ScAu2Sb (P4/mmm)

This crystal was built from ScAg2Sb (P4/mmm) by replacing Ag by Au.

Method
The geometry is from PBEsol (our DFT code, 420 eV cutoff) under symmetry constraints. Values from the machine-learned potential PET-OMAD-S follow a separate relaxation.

Computing times, on virtual CPUs of a shared AMD EPYC server
Method | k-points | One run
PBEsol (our DFT code) | 9×9×8 | 25 s on 1 CPU
r2SCAN (our DFT code) | 9×9×8 | 24 s on 1 CPU
OFR2 (VASP) | 9×9×8 | not given
HSE06 (our DFT code) | 7×7×7 | 50 s on 2 CPUs
PET-OMAD-S | n/a | under 1 s on 1 CPU
One run is the wall time to compute the 4-atom cell from scratch, at fixed geometry with those k-points, plus any analysis of its bands, orbitals and charges, which differs between methods.

The plasma energy is the unscreened one, from the bands' slopes on the Fermi surface, which was sampled on a fine grid of its own, and not on the k-mesh. It is not the plasmon's energy, which is shifted by transitions between bands. Among metals that have been measured, Drude fits to optical data mostly come within 10% of such values for simple and noble metals. They are up to about 40% lower for transition metals and their compounds, and lower still for strongly correlated ones. The mean over directions is a root mean square. Spin-orbit coupling can matter with Au: in tests on metals with 5d elements, it lowered the plasma energy by 5% typically and 17% at most. The product ρλ of resistivity and mean free path follows from the Fermi surface alone, which was sampled on a fine grid of its own, and not on the k-mesh. It assumes one mean free path λ for all electrons, and gives neither ρ nor λ by itself. The smaller it is, the less resistivity a thin film's or wire's surfaces add. As a guide to real films it is rough: among metals that have been measured, fits to resistivity against thickness match it for some, and are larger for most, at times tenfold. The mean over directions is a harmonic one, and can be far from the value in any one direction: here the values in the basal plane and along c differ by a factor of up to 1.6. Spin-orbit coupling can matter with Au: in tests on W and Pt, it raised ρλ by 10 to 25%.

Properties
Formation energy (eV/atom): PBEsol gives −0.550, PET-OMAD-S gives −0.544
Volume per atom (Å³): PBEsol gives 19.21, PET-OMAD-S gives 19.15
Drude plasma energy (mean over directions), in eV: PBEsol gives 5.45
Resistivity times mean free path, ρλ (mean over directions), in 10⁻¹⁶ Ω m²: PBEsol gives 12.0

It has no band gap in PBEsol. It has none in HSE06 either.

Stability
At 0 K, PBEsol finds an imaginary vibration in a supercell of 864 atoms, which may only come from too few k-points, though PBEsol in the program GPAW finds no imaginary vibration at the zone centre.

Structure
The crystal is tetragonal (P4/mmm). Its primitive cell in POSCAR format:
ScAu2Sb
1.0
4.1491 0 0
0 4.1491 0
0 0 4.4626
Sc Au Sb
1 2 1
Direct
0 0 0
0 0.5 0.5
0.5 0 0.5
0.5 0.5 0